Relaxed structures: Pb4SSeTe2

In Pb4SSeTe2, a fraction x of the Pb atoms was replaced by Sn. Every composition used one cell of 16 atoms with 8 of these sites, and the atoms and the lattice relaxed.

Pb4SSeTe2 (P-1), relaxed in PBEsol (VASP):
{"group": "P-1", "cell": {"a": 4.399, "b": 7.612, "c": 7.618, "alpha": 80.41, "beta": 89.99, "gamma": 73.22}, "sites": [["Pb", "2i", 0.113, 0.7741, 0.3784], ["Pb", "2i", 0.3844, 0.2311, 0.1358], ["S", "1f", 0.5, 0, 0.5], ["Se", "1a", 0, 0, 0], ["Te", "2i", 0.2538, 0.4924, 0.7511]]}

Pb4SSeTe2 (P-1), relaxed in r2SCAN (VASP):
{"group": "P-1", "cell": {"a": 4.448, "b": 7.694, "c": 7.704, "alpha": 80.39, "beta": 90.0, "gamma": 73.21}, "sites": [["Pb", "2i", 0.113, 0.7738, 0.3778], ["Pb", "2i", 0.3843, 0.2313, 0.1353], ["S", "1f", 0.5, 0, 0.5], ["Se", "1a", 0, 0, 0], ["Te", "2i", 0.2534, 0.4932, 0.7507]]}

Sn5Pb3S2Se2Te4 (P1), relaxed in r2SCAN (VASP):
16
Lattice="7.2407 -2.2598 0.0208 -1.3327 4.3916 7.4999 -1.2935 -4.5169 7.5803" pbc="T T T"
Se 7.218 -2.297 0.125
Sn 1.15 0.162 2.753
S -0.547 2.035 3.688
S -0.675 -2.402 4.045
Pb 4.81 -2.239 4.651
Te 2.652 -0.15 5.725
Pb 0.48 2.205 6.447
Sn 0.496 -2.216 6.507
Se -1.296 -0.236 7.553
Sn 3.987 0.051 8.406
Sn 4.075 -4.488 8.539
Te 1.966 2.061 9.38
Te 1.995 -2.381 9.527
Pb -0.192 -0.022 10.359
Sn 3.444 -2.182 12.248
Te 1.404 -0.206 13.252

Sn7PbS2Se2Te4 (P1), relaxed in r2SCAN (VASP):
16
Lattice="7.1789 -2.2094 -0.0464 -1.3739 4.3462 7.5651 -1.3574 -4.437 7.6214" pbc="T T T"
Te 3.155 -2.217 1.952
Sn 1.222 -0.007 2.647
Pb 4.76 -2.162 4.622
Te 2.566 -0.105 5.737
Te 2.572 -4.439 5.797
Sn 0.517 -2.271 6.449
Sn 0.451 2.233 6.427
Se -1.379 4.26 7.627
Se 5.721 -2.256 7.713
Sn 3.982 -0.047 8.377
Sn 3.931 -4.362 8.485
Te 1.848 -2.31 9.56
Sn -0.268 0.016 10.38
S -2.065 -2.131 11.617
S -2.023 1.894 11.563
Sn 3.413 -2.289 12.216

Sn4SSeTe2 (P-1), relaxed in PBEsol (VASP):
{"group": "P-1", "cell": {"a": 4.298, "b": 7.395, "c": 7.436, "alpha": 80.4, "beta": 89.98, "gamma": 73.13}, "sites": [["S", "1f", 0.5, 0, 0.5], ["Se", "1a", 0, 0, 0], ["Sn", "2i", 0.1116, 0.776, 0.3784], ["Sn", "2i", 0.3847, 0.2304, 0.1362], ["Te", "2i", 0.2542, 0.4919, 0.7508]]}

Sn4SSeTe2 (P-1), relaxed in r2SCAN (VASP):
{"group": "P-1", "cell": {"a": 4.342, "b": 7.479, "c": 7.514, "alpha": 80.4, "beta": 90.0, "gamma": 73.14}, "sites": [["S", "1f", 0.5, 0, 0.5], ["Se", "1a", 0, 0, 0], ["Sn", "2i", 0.1124, 0.7749, 0.3778], ["Sn", "2i", 0.3844, 0.2312, 0.1353], ["Te", "2i", 0.2536, 0.4928, 0.7506]]}
